Relaxed structures: Fe2Ir

Films of Fe2Ir were cut with (001) or (010) faces. Each has the bulk's composition, and bare surfaces. Indices refer to the conventional cell of the ordered crystal (Cmcm). On the hexagonal axes of the simpler crystal in which Fe and Ir aren't told apart, (001) is of the type {0001} and (010) is of the type {10-10}. The in-plane lattice was held at the bulk's, and all atoms relaxed.

Fe2Ir (Cmcm), spin-polarized, not the ground state, relaxed in PBEsol (doubtful):
{"group": "Cmcm", "cell": {"a": 2.588, "b": 13.222, "c": 4.024}, "sites": [["Fe", "4c", 0, 0.0548, 0.75], ["Fe", "4c", 0, 0.2771, 0.25], ["Ir", "4c", 0, 0.3881, 0.75]]}

The (001) surface of Fe2Ir (Cmcm), 10.1 Å film, spin-polarized, not the ground state, relaxed in PBEsol (doubtful):
15
Lattice="6.7365 -0.0007 0 -0.4969 2.54 0 0 0 21.0466" pbc="T T F"
Fe 3.583 0.701 6.461
Ir 1.197 1.553 6.482
Fe 5.501 2.395 6.458
Fe 0.722 0.141 8.482
Ir 5.047 0.987 8.496
Fe 2.648 1.837 8.494
Fe 3.627 0.71 10.523
Ir 1.206 1.555 10.523
Fe 5.54 2.402 10.523
Fe 0.722 0.141 12.564
Ir 5.047 0.987 12.551
Fe 2.648 1.837 12.553
Fe 3.583 0.701 14.586
Ir 1.197 1.553 14.564
Fe 5.501 2.395 14.589

The (010) surface of Fe2Ir (Cmcm), 13.2 Å film, spin-polarized, not the ground state, relaxed in PBEsol (doubtful):
12
Lattice="4.0237 0 0 0 2.5881 0 0 0 24.7806" pbc="T T F"
Fe 1.006 0 6.597
Ir 3.018 1.294 7.251
Fe 1.006 1.294 8.759
Fe 3.018 0 9.429
Ir 1.006 0 10.925
Fe 3.018 1.294 11.664
Fe 1.006 1.294 13.116
Ir 3.018 0 13.855
Fe 1.006 0 15.352
Fe 3.018 1.294 16.022
Ir 1.006 1.294 17.53
Fe 3.018 0 18.184
